Relaxed structures: Ti2MoCu3

In Ti2MoCu3 at 15 GPa, every Mo atom was replaced by V, Nb or W. Each began in the structure of Ti2MoCu3, and the atoms and the lattice relaxed at 15 GPa within its symmetry.

Ti2MoCu3 (P3m1), at 15 GPa, relaxed in r2SCAN (GPAW):
{"group": "P3m1", "cell": {"a": 2.61, "c": 13.162}, "sites": [["Cu", "1b", "1/3", "2/3", 0.4231], ["Cu", "1b", "1/3", "2/3", 0.7547], ["Cu", "1c", "2/3", "1/3", 0.9048], ["Mo", "1b", "1/3", "2/3", 0.0715], ["Ti", "1c", "2/3", "1/3", 0.2561], ["Ti", "1c", "2/3", "1/3", 0.5898]]}

Ti2VCu3 (P3m1), at 15 GPa, relaxed in PBEsol (GPAW):
{"group": "P3m1", "cell": {"a": 2.538, "c": 13.105}, "sites": [["Cu", "1b", "1/3", "2/3", 0.4203], ["Cu", "1b", "1/3", "2/3", 0.7574], ["Cu", "1c", "2/3", "1/3", 0.9107], ["Ti", "1c", "2/3", "1/3", 0.2505], ["Ti", "1c", "2/3", "1/3", 0.59], ["V", "1b", "1/3", "2/3", 0.0711]]}

Ti2WCu3 (P3m1), at 15 GPa, relaxed in PBEsol (GPAW):
{"group": "P3m1", "cell": {"a": 2.615, "c": 13.058}, "sites": [["Cu", "1b", "1/3", "2/3", 0.4232], ["Cu", "1b", "1/3", "2/3", 0.7543], ["Cu", "1c", "2/3", "1/3", 0.905], ["Ti", "1c", "2/3", "1/3", 0.2564], ["Ti", "1c", "2/3", "1/3", 0.5896], ["W", "1b", "1/3", "2/3", 0.0715]]}

Ti2WCu3 (P3m1), at 15 GPa, relaxed in r2SCAN (GPAW):
{"group": "P3m1", "cell": {"a": 2.633, "c": 13.087}, "sites": [["Cu", "1b", "1/3", "2/3", 0.4233], ["Cu", "1b", "1/3", "2/3", 0.7544], ["Cu", "1c", "2/3", "1/3", 0.9045], ["Ti", "1c", "2/3", "1/3", 0.2567], ["Ti", "1c", "2/3", "1/3", 0.5897], ["W", "1b", "1/3", "2/3", 0.0715]]}
